Computed properties of AgCu2PTe4 (P1)

AgCu2PTe4 was modelled from AgCu2PS4 (I-42m) by replacing S by Te, then rearranging the P and Cu atoms into a pattern of space group P1.

The geometry is from r2SCAN (VASP, 500 eV cutoff). Values from PBEsol (VASP) and the machine-learned potential PET-OMat-S follow a separate relaxation.

Computing times, on virtual CPUs of a shared Intel Xeon server
Method | k-points | One run
r2SCAN (VASP) | 5×5×4 | not given
r2SCAN (GPAW) | 5×5×4 | 13 min on 8 CPUs
PBEsol (VASP) | 5×5×4 | not given
TASK (VASP) | 5×5×4 | not given
HSE06 (VASP) | 3×3×2 | not given
PET-OMat-S | n/a | under 1 s on 1 CPU
One run is the wall time to compute the 16-atom cell from scratch, at fixed geometry with those k-points, plus any analysis of its bands, orbitals and charges, which differs between methods.

The formation energy's elemental references include orthorhombic P. The density of states is a broadened average over interpolated bands, and can be 20% or more from the value at the Fermi level itself.

The crystal is triclinic (P1). Its primitive cell in extended XYZ format, in Å:
16
Lattice="-2.8443 2.8013 -6.0112 2.7878 -3.2856 -6.236 -5.7844 -6.2427 -0.2894" pbc="T T T"
P -5.642 -6.649 -6.513
P -2.95 -6.324 -9.286
Cu -5.644 -0.298 -6.182
Cu -2.821 -0.503 -9.235
Cu -3.019 -6.254 -3.252
Cu -2.853 -0.163 -3.26
Te 1.347 -2.029 -7.846
Te -4.529 -1.776 -7.906
Te -4.362 -4.886 -10.809
Te -1.384 -1.747 -4.674
Te -1.38 0.964 -7.7
Te -1.453 -4.833 -7.833
Te -4.736 -4.858 -4.619
Te -1.627 -2.029 -10.852
Ag -8.28 -3.522 -6.165
Ag -3.082 -3.309 -6.183

Formation energy (eV/atom): r2SCAN gives 0.019, PBEsol gives 0.072, PET-OMat-S gives 0.024
Volume per atom (Å³): r2SCAN gives 26.89, PBEsol gives 26.04, PET-OMat-S gives 27.48
Bulk modulus (GPa): PET-OMat-S gives 41
Density of states within 0.4 eV of E_F (states/eV per atom): r2SCAN gives 0.43, PBEsol gives 0.44

It has no band gap in r2SCAN, and the states at the Fermi level are mainly Te p and Cu d.

At 0 K, PET-OMat-S finds no imaginary vibration at the zone centre. In r2SCAN another ordering, of space group Fmm2, lies 60 meV/atom lower.